Relaxed structures: NaRhO2

The amount of Ca in NaRhO2 was varied, by putting it in place of one Na atom in cells of 28 and 16 atoms. In each cell the atoms and the lattice relaxed.

Ca substituting for Na in NaRhO2 (R-3m), 14.3% Ca, relaxed in PBEsol (Quantum ESPRESSO):
{"group": "R-3", "cell": {"a": 8.354, "c": 15.087}, "sites": [["Ca", "3a", 0, 0, 0], ["Na", "18f", 0.0424, 0.2302, 0.6671], ["O", "6c", 0, 0, 0.2304], ["O", "18f", 0.0468, 0.2387, 0.9015], ["O", "18f", 0.049, 0.2386, 0.4346], ["Rh", "3b", 0, 0, 0.5], ["Rh", "18f", 0.0481, 0.2388, 0.1658]]}

Ca substituting for Na in NaRhO2 (R-3m), 25% Ca, relaxed in PBEsol (Quantum ESPRESSO):
{"group": "R-3m", "cell": {"a": 6.382, "c": 14.87}, "sites": [["Ca", "3a", 0, 0, 0], ["Na", "9e", 0, 0.5, 0], ["O", "6c", 0, 0, 0.2319], ["O", "18h", 0.001, 0.5005, 0.7662], ["Rh", "3b", 0, 0, 0.5], ["Rh", "9d", 0, 0.5, 0.5]]}
